Relaxed structures: CaGa2

Biaxial strain was applied to CaGa2 in the (0001) plane. Positive strain is tensile. The atoms and the rest of the lattice relaxed, so that the only stress is the imposed one.

CaGa2 (P63/mmc), relaxed in r2SCAN (our DFT code):
{"group": "P6_3/mmc", "cell": {"a": 4.443, "c": 7.366}, "sites": [["Ca", "2b", 0, 0, 0.25], ["Ga", "4f", "1/3", "2/3", 0.0434]]}

CaGa2 (P63/mmc), relaxed in optB88-vdW (CP2K):
{"group": "P6_3/mmc", "cell": {"a": 4.496, "c": 7.389}, "sites": [["Ca", "2b", 0, 0, 0.25], ["Ga", "4f", "1/3", "2/3", 0.0436]]}

CaGa2 (P63/mmc), -1% biaxial strain in the (0001) plane, relaxed in r2SCAN (our DFT code):
{"group": "P6_3/mmc", "cell": {"a": 4.399, "c": 7.429}, "sites": [["Ca", "2b", 0, 0, 0.25], ["Ga", "4f", "1/3", "2/3", 0.0418]]}

CaGa2 (P63/mmc), -1% biaxial strain in the (0001) plane, relaxed in PBEsol (our DFT code):
{"group": "P6_3/mmc", "cell": {"a": 4.386, "c": 7.259}, "sites": [["Ca", "2b", 0, 0, 0.25], ["Ga", "4f", "1/3", "2/3", 0.0422]]}

CaGa2 (P63/mmc), +1% biaxial strain in the (0001) plane, relaxed in r2SCAN (our DFT code):
{"group": "P6_3/mmc", "cell": {"a": 4.488, "c": 7.311}, "sites": [["Ca", "2b", 0, 0, 0.25], ["Ga", "4f", "1/3", "2/3", 0.0449]]}

CaGa2 (P63/mmc), +1% biaxial strain in the (0001) plane, relaxed in PBEsol (our DFT code):
{"group": "P6_3/mmc", "cell": {"a": 4.474, "c": 7.158}, "sites": [["Ca", "2b", 0, 0, 0.25], ["Ga", "4f", "1/3", "2/3", 0.0441]]}

CaGa2 (P63/mmc), +2% biaxial strain in the (0001) plane, relaxed in r2SCAN (our DFT code):
{"group": "P6_3/mmc", "cell": {"a": 4.533, "c": 7.266}, "sites": [["Ca", "2b", 0, 0, 0.25], ["Ga", "4f", "1/3", "2/3", 0.0461]]}

CaGa2 (P63/mmc), +2% biaxial strain in the (0001) plane, relaxed in PBEsol (our DFT code):
{"group": "P6_3/mmc", "cell": {"a": 4.519, "c": 7.118}, "sites": [["Ca", "2b", 0, 0, 0.25], ["Ga", "4f", "1/3", "2/3", 0.0448]]}

CaGa2 (P63/mmc), +2% biaxial strain in the (0001) plane, relaxed in optB88-vdW (CP2K):
{"group": "P6_3/mmc", "cell": {"a": 4.585, "c": 7.3}, "sites": [["Ca", "2b", 0, 0, 0.25], ["Ga", "4f", "1/3", "2/3", 0.0451]]}

CaGa2 (P63/mmc), +2% biaxial strain in the (0001) plane, other dimensions held, relaxed in r2SCAN (our DFT code):
{"group": "P6_3/mmc", "cell": {"a": 4.533, "c": 7.364}, "sites": [["Ca", "2b", 0, 0, 0.25], ["Ga", "4f", "1/3", "2/3", 0.0453]]}

CaGa2 (P63/mmc), +2% biaxial strain in the (0001) plane, other dimensions held, relaxed in PBEsol (our DFT code):
{"group": "P6_3/mmc", "cell": {"a": 4.519, "c": 7.206}, "sites": [["Ca", "2b", 0, 0, 0.25], ["Ga", "4f", "1/3", "2/3", 0.0445]]}
